Trigonal Ga7AlN2As6 from first principles

This crystal was built from Ga7AlN2P6 (R3m; itself made from GaP by substitution) by replacing P by As.

PBE: plane-wave DFT, gave the structure
MACE-MPA-0: machine-learned potential, relaxed for itself

Computing times, on virtual CPUs of a shared Intel Xeon (Granite Rapids) server
Method | k-points | One run
PBE | 10×10×10 | 3.7 min on 8 CPUs
MACE-MPA-0 | n/a | under 1 s on 1 CPU
One run is the wall time to compute the 16-atom cell from scratch, at fixed geometry with those k-points, plus any analysis of its bands, orbitals and charges, which differs between methods.

A machine-learned potential finds that this structure, once disturbed, distorts and gains at least 75 meV per atom.

data_Ga7AlN2As6
_symmetry_space_group_name_H-M 'R3m'
_symmetry_Int_Tables_number 160
_cell_length_a 3.86
_cell_length_b 3.86
_cell_length_c 76.037
_cell_angle_alpha 90
_cell_angle_beta 90
_cell_angle_gamma 120
loop_
_atom_site_label
_atom_site_fract_x
_atom_site_fract_y
_atom_site_fract_z
N1 0 0 0.5909
N2 0 0 0.8474
Al1 0 0 0.2515
As1 0 0 0.9629
As2 0 0 0.2192
As3 0 0 0.4747
As4 0 0 0.0968
As5 0 0 0.7188
As6 0 0 0.3408
Ga1 0 0 0.9952
Ga2 0 0 0.6168
Ga3 0 0 0.8732
Ga4 0 0 0.5076
Ga5 0 0 0.1294
Ga6 0 0 0.7514
Ga7 0 0 0.3733

Al has 1 As at 2.45 and 3 N at 2.28 Å.

Method | Formation energy (eV/atom) | Volume per atom (Å³) | Bulk modulus (GPa)
PBE | −0.186 | 20.44 | n/a
MACE-MPA-0 | −0.234 | 20.39 | 72

It has no band gap in PBE.

At 0 K, MACE-MPA-0 finds it unstable, with imaginary vibration in a supercell of 64 atoms (down to 59i cm⁻¹).